Relaxed structures: Cd2In2O5

Sheets with different numbers of (0001) layers were taken from layered Cd2In2O5, stacked as in the bulk. Indices refer to the conventional cell of the ordered crystal (P-3m1). Each sheet stands free in vacuum, and its atoms and in-plane lattice relaxed.

A sheet of Cd2In2O5 (P-3m1), 1 layer, relaxed in PBE+D3(BJ) (Quantum ESPRESSO):
9
Lattice="3.3369 0 0 -1.6684 2.8898 0 0 0 22.9897" pbc="T T F"
O 1.668 0.963 6.466
In 0 0 7.266
O 0 1.927 8.732
Cd 1.668 0.963 10.119
O 0 0 11.495
Cd 0 1.927 12.871
O 1.668 0.963 14.258
In 0 0 15.723
O 0 1.927 16.524

A sheet of Cd2In2O5 (P-3m1), 2 layers, relaxed in PBE+D3(BJ) (Quantum ESPRESSO) (doubtful):
18
Lattice="3.3383 0 0 -1.6692 2.8911 0 0 0 35.4673" pbc="T T F"
O 1.669 0.964 6.438
In 0 0 7.237
O 0 1.927 8.701
Cd 1.669 0.964 10.087
O 0 0 11.461
Cd 0 1.927 12.834
O 1.669 0.964 14.217
In 0 0 15.678
O 0 1.927 16.471
O 1.669 0.964 18.996
In 0 0 19.79
O 0 1.927 21.25
Cd 1.669 0.964 22.633
O 0 0 24.007
Cd 0 1.927 25.381
O 1.669 0.964 26.766
In 0 0 28.23
O 0 1.927 29.029
